Relaxed structures: Ti5Co

One point defect at a time was put into Ti5Co: Ti vacancy (12-fold site); Co vacancy. The perfect cell has 36 atoms. Its lattice was held, and the atoms relaxed.

Ti5Co (P63/mmc), relaxed in PBEsol:
{"group": "P6_3/mmc", "cell": {"a": 5.43, "c": 7.27}, "sites": [["Co", "2a", 0, 0, 0], ["Ti", "4f", "1/3", "2/3", 0.0693], ["Ti", "6h", 0.1687, 0.3374, 0.75]]}

Ti5Co (P63/mmc), relaxed in r2SCAN+rVV10:
{"group": "P6_3/mmc", "cell": {"a": 5.483, "c": 7.275}, "sites": [["Co", "2a", 0, 0, 0], ["Ti", "4f", "1/3", "2/3", 0.0705], ["Ti", "6h", 0.1686, 0.3373, 0.75]]}

A neutral Ti vacancy (12-fold site) in Ti5Co (P63/mmc), 36-atom cell, relaxed in r2SCAN:
{"group": "C2", "cell": {"a": 15.572, "b": 9.529, "c": 9.128, "beta": 122.24}, "sites": [["Co", "4c", 0.0819, 0.2933, 0.5038], ["Co", "4c", 0.0867, 0.9276, 0.9203], ["Co", "4c", 0.2487, 0.4346, 0.2541], ["Ti", "2a", 0, 0.0946, 0], ["Ti", "4c", 0.0543, 0.7844, 0.4441], ["Ti", "4c", 0.0646, 0.4855, 0.6701], ["Ti", "4c", 0.0658, 0.5917, 0.956], ["Ti", "4c", 0.0776, 0.8389, 0.174], ["Ti", "4c", 0.0785, 0.341, 0.1724], ["Ti", "4c", 0.0809, 0.0411, 0.6669], ["Ti", "4c", 0.1169, 0.0856, 0.3999], ["Ti", "4c", 0.1191, 0.2553, 0.9156], ["Ti", "4c", 0.1357, 0.5728, 0.3567], ["Ti", "4c", 0.1605, 0.758, 0.8202], ["Ti", "4c", 0.2286, 0.0868, 0.2656], ["Ti", "4c", 0.2393, 0.2497, 0.7809], ["Ti", "4c", 0.2424, 0.8257, 0.5051], ["Ti", "4c", 0.2453, 0.507, 0.9953]]}

A neutral Ti vacancy (12-fold site) in Ti5Co (P63/mmc), 36-atom cell, relaxed in PBEsol:
{"group": "C2", "cell": {"a": 15.521, "b": 9.405, "c": 9.074, "beta": 122.77}, "sites": [["Co", "4c", 0.0812, 0.2953, 0.4996], ["Co", "4c", 0.086, 0.9272, 0.9185], ["Co", "4c", 0.2483, 0.4345, 0.2543], ["Ti", "2a", 0, 0.0943, 0], ["Ti", "4c", 0.0547, 0.7847, 0.4427], ["Ti", "4c", 0.0635, 0.4859, 0.6702], ["Ti", "4c", 0.0663, 0.5925, 0.956], ["Ti", "4c", 0.0768, 0.342, 0.1735], ["Ti", "4c", 0.0791, 0.8383, 0.1735], ["Ti", "4c", 0.0804, 0.0425, 0.6654], ["Ti", "4c", 0.1159, 0.0834, 0.3986], ["Ti", "4c", 0.1189, 0.2552, 0.9168], ["Ti", "4c", 0.1355, 0.5718, 0.3576], ["Ti", "4c", 0.1606, 0.7582, 0.819], ["Ti", "4c", 0.2296, 0.0857, 0.2663], ["Ti", "4c", 0.239, 0.2496, 0.781], ["Ti", "4c", 0.2436, 0.8249, 0.505], ["Ti", "4c", 0.2456, 0.5073, 0.9952]]}

A neutral Ti vacancy (12-fold site) in Ti5Co (P63/mmc), 36-atom cell, relaxed in r2SCAN+rVV10:
{"group": "C2", "cell": {"a": 15.549, "b": 9.497, "c": 9.11, "beta": 122.35}, "sites": [["Co", "4c", 0.0817, 0.2936, 0.5031], ["Co", "4c", 0.0866, 0.9275, 0.92], ["Co", "4c", 0.2487, 0.4348, 0.2541], ["Ti", "2a", 0, 0.0944, 0], ["Ti", "4c", 0.0543, 0.7843, 0.444], ["Ti", "4c", 0.0647, 0.4858, 0.6698], ["Ti", "4c", 0.066, 0.5917, 0.9562], ["Ti", "4c", 0.0777, 0.8385, 0.174], ["Ti", "4c", 0.0786, 0.3409, 0.1725], ["Ti", "4c", 0.0809, 0.0416, 0.6666], ["Ti", "4c", 0.1167, 0.0852, 0.3995], ["Ti", "4c", 0.1186, 0.2556, 0.9149], ["Ti", "4c", 0.1356, 0.5725, 0.3571], ["Ti", "4c", 0.1606, 0.7581, 0.8202], ["Ti", "4c", 0.2287, 0.0864, 0.2656], ["Ti", "4c", 0.2393, 0.2497, 0.7808], ["Ti", "4c", 0.2425, 0.8255, 0.5049], ["Ti", "4c", 0.2454, 0.5071, 0.9953]]}

A neutral Co vacancy in Ti5Co (P63/mmc), 36-atom cell, relaxed in r2SCAN:
35
Lattice="5.5018 0 7.2837 -2.7509 4.7647 7.2837 -2.7509 -4.7647 7.2837" pbc="T T T"
Co -0.019 -0.021 3.58
Ti 1.415 -0.751 5.439
Ti -1.381 -0.831 5.455
Ti -0.042 1.631 5.475
Co -0.014 -0.001 7.284
Ti 2.646 -1.656 7.782
Ti -2.76 -1.51 7.819
Ti 0.111 3.107 7.854
Ti -2.754 3.236 8.765
Ti -1.361 -3.979 9.111
Ti -0.075 -1.618 9.109
Ti -1.424 0.81 9.13
Ti 1.392 0.754 9.101
Ti 4.087 0.811 9.144
Ti 2.755 -1.567 10.4
Ti -0.002 3.186 10.411
Ti -2.826 -1.554 10.456
Co -0.041 -0.019 10.934
Ti 2.727 1.579 11.447
Ti -2.774 1.664 11.416
Ti -0.027 -3.169 11.461
Ti 2.782 -3.154 12.684
Ti -0.003 1.609 12.686
Ti 1.391 3.921 12.726
Ti 1.343 -0.862 12.776
Ti -1.476 -0.762 12.799
Ti -4.223 -0.735 13.264
Ti -0.096 -3.139 14.041
Ti 2.742 1.44 14.031
Ti -2.647 1.662 14.071
Co -0.034 0.021 14.572
Ti 0.035 -1.607 16.394
Ti 1.374 0.856 16.36
Ti -1.384 0.796 16.485
Co 0.089 -0.043 18.274

A neutral Co vacancy in Ti5Co (P63/mmc), 36-atom cell, relaxed in PBEsol:
35
Lattice="5.4297 0 7.27 -2.7149 4.7023 7.27 -2.7149 -4.7023 7.27" pbc="T T T"
Co -0.022 -0.011 3.564
Ti -1.368 -0.816 5.43
Ti 1.392 -0.744 5.429
Ti -0.053 1.616 5.448
Co -0.02 0.006 7.265
Ti 2.607 -1.637 7.771
Ti -2.718 -1.479 7.796
Ti 0.116 3.062 7.827
Ti -2.716 3.188 8.755
Ti -1.348 -3.941 9.039
Ti 4.048 0.783 9.047
Ti -0.062 -1.598 9.083
Ti -1.4 0.807 9.13
Ti 1.376 0.753 9.086
Ti 2.711 -1.551 10.394
Ti -2.785 -1.535 10.437
Ti 0.007 3.145 10.413
Co -0.025 -0.015 10.914
Ti -0.039 -3.123 11.422
Ti -2.738 1.643 11.394
Ti 2.694 1.555 11.41
Ti 2.741 -3.124 12.697
Ti 1.333 -0.842 12.745
Ti 0.003 1.591 12.68
Ti -1.456 -0.752 12.757
Ti 1.374 3.885 12.77
Ti -4.174 -0.721 13.248
Ti -0.117 -3.083 14.012
Ti 2.708 1.417 14.02
Ti -2.609 1.637 14.048
Co -0.033 0.015 14.551
Ti 0.037 -1.594 16.37
Ti 1.361 0.836 16.351
Ti -1.37 0.78 16.459
Co 0.074 -0.052 18.251

A neutral Co vacancy in Ti5Co (P63/mmc), 36-atom cell, relaxed in r2SCAN+rVV10:
35
Lattice="5.4829 0 7.2752 -2.7414 4.7483 7.2752 -2.7414 -4.7483 7.2752" pbc="T T T"
Co -0.021 -0.022 3.577
Ti -1.377 -0.827 5.449
Ti 1.41 -0.749 5.434
Ti -0.043 1.625 5.464
Co -0.014 -0.001 7.276
Ti 2.635 -1.65 7.773
Ti -2.75 -1.506 7.809
Ti 0.112 3.096 7.842
Ti -2.747 3.23 8.74
Ti -1.357 -3.969 9.098
Ti -0.075 -1.612 9.101
Ti -1.418 0.811 9.119
Ti 1.387 0.753 9.091
Ti 4.075 0.803 9.122
Ti 2.744 -1.562 10.391
Ti -2.818 -1.548 10.445
Ti -0.001 3.175 10.402
Co -0.04 -0.017 10.922
Ti -0.028 -3.159 11.446
Ti 2.719 1.573 11.43
Ti -2.765 1.66 11.401
Ti 2.771 -3.145 12.677
Ti -0.003 1.604 12.673
Ti 1.389 3.908 12.721
Ti 1.339 -0.858 12.762
Ti -1.471 -0.759 12.78
Ti -4.208 -0.73 13.249
Ti -0.096 -3.129 14.025
Ti 2.732 1.435 14.015
Ti -2.638 1.655 14.057
Co -0.035 0.021 14.556
Ti 1.37 0.854 16.343
Ti 0.035 -1.603 16.373
Ti -1.38 0.791 16.469
Co 0.09 -0.043 18.253
